Computed properties of Cu3PtNi2 (P3m1)

This crystal was built from Co3PtNi2 (P3m1; itself made from Ni by substitution) by replacing Co by Cu.

Method
Our DFT code relaxed the cell in r2SCAN, with our DFT code's soft PAW datasets, plane waves to 500 eV, Gaussian smearing of 0.1 eV. A copy was also relaxed with the hybrid HSE06 (our DFT code) and PBEsol (our DFT code).

Computing times, on virtual CPUs of a shared AMD EPYC server
Method | k-points | One run
r2SCAN (our DFT code) | 16×16×3 | 2.5 min on 1 CPU
PBEsol (our DFT code) | 16×16×3 | 74 s on 1 CPU
v2-sregTM (VASP) | 16×16×3 | not given
LAK (VASP) | 16×16×3 | not given
HSEsol (our DFT code) | 13×13×3 | 70 s on 12 CPUs
HSE06 (our DFT code) | 13×13×3 | 68 s on 12 CPUs
PBEsol+DMFT (w2dynamics) | 26×26×4 | not given
One run is the wall time to compute the 6-atom cell from scratch, at fixed geometry with those k-points, plus any analysis of its bands, orbitals and charges, which differs between methods. DMFT's k-points and times are for primitive cells, which can have fewer atoms, and one run covers its bands and all the iterations of its loop.

r2SCAN tends to overstate a metal's moments. HSE06 tends to make a metal's bands too wide and its moments too large, so a GGA is often nearer to measurement. The density of states is a broadened average over interpolated bands, and can be 20% or more from the value at the Fermi level itself. Bulk Cu3PtNi2 was computed with parallel spins. At its relaxed geometry under PBEsol, one antiparallel start ends within 15 meV per magnetic atom, so the true order is left open. That test may not hold for r2SCAN, which finds much larger moments.

Properties
Property | Method and value
Formation energy (eV/atom) | r2SCAN gives 0.008, HSE06 gives −0.082, PBEsol gives 0.012
Spin moment per atom (μB) | r2SCAN gives 0.23, HSE06 gives 0.33, PBEsol gives 0.14
Volume per atom (Å³) | r2SCAN gives 12.06, HSE06 gives 12.60, PBEsol gives 11.87
Bulk modulus (GPa) | PBEsol gives 206
Density of states at E_F (states/eV per atom) | r2SCAN gives 0.63, HSE06 gives 0.25, PBEsol gives 0.93
Shear modulus (GPa) | PBEsol gives 83

It has no band gap in r2SCAN. It has none in HSEsol or HSE06 either. The force field EAM disagrees on the shear modulus, giving 55 GPa. Dynamical mean-field theory (PBEsol+DMFT in w2dynamics; U = 8.5 eV and J = 0.93 eV on Ni d) describes the paramagnet at 600 K. Such results depend on U and J. The paramagnet is a Fermi liquid. It has a mass enhancement of 2.2 and no large unscreened d moment.

Stability
At 0 K, r2SCAN finds no imaginary vibration at the zone centre.

Structure
The crystal is trigonal (P3m1). Its primitive cell in extended XYZ format, in Å:
6
Lattice="2.6004 0 0 -1.3002 2.252 0 0 0 12.3597" pbc="T T T"
Cu 1.3 0.751 3.943
Cu 0 1.501 8.39
Cu 1.3 0.751 10.401
Ni 0 0 0.047
Ni 0 1.501 1.949
Pt 0 0 6.169